Relaxed structures: CaMg2S3

In CaMg2S3, a fraction x of the S atoms was replaced by Se. Every composition used one cell of 6 atoms with 3 of these sites, and the atoms and the lattice relaxed.

CaMg2S3 (Immm), relaxed in SCAN+rVV10 (VASP):
{"group": "Immm", "cell": {"a": 3.761, "b": 5.427, "c": 11.333}, "sites": [["Ca", "2a", 0, 0, 0], ["Mg", "4i", 0, 0, 0.3328], ["S", "2d", 0, 0.5, 0], ["S", "4j", 0, 0.5, 0.3203]]}

CaMg2SeS2 (Immm), relaxed in PBEsol (our DFT code):
{"group": "Immm", "cell": {"a": 3.802, "b": 5.543, "c": 11.469}, "sites": [["Ca", "2a", 0, 0, 0], ["Mg", "4i", 0, 0, 0.3258], ["S", "4j", 0, 0.5, 0.3225], ["Se", "2d", 0, 0.5, 0]]}

CaMg2SeS2 (Immm), relaxed in SCAN+rVV10 (VASP):
{"group": "Immm", "cell": {"a": 3.804, "b": 5.575, "c": 11.504}, "sites": [["Ca", "2a", 0, 0, 0], ["Mg", "4i", 0, 0, 0.3256], ["S", "4j", 0, 0.5, 0.3211], ["Se", "2d", 0, 0.5, 0]]}

CaMg2Se2S (Imm2), relaxed in PBEsol (our DFT code):
{"group": "Imm2", "cell": {"a": 3.87, "b": 5.599, "c": 11.659}, "sites": [["Ca", "2a", 0, 0, 0.9922], ["Mg", "2a", 0, 0, 0.3337], ["Mg", "2a", 0, 0, 0.6745], ["S", "2b", 0, 0.5, 0.3217], ["Se", "2b", 0, 0.5, 0.001], ["Se", "2b", 0, 0.5, 0.677]]}

CaMg2Se3 (Immm), relaxed in SCAN+rVV10 (VASP):
{"group": "Immm", "cell": {"a": 3.944, "b": 5.684, "c": 11.873}, "sites": [["Ca", "2a", 0, 0, 0], ["Mg", "4i", 0, 0, 0.3331], ["Se", "2d", 0, 0.5, 0], ["Se", "4j", 0, 0.5, 0.3209]]}
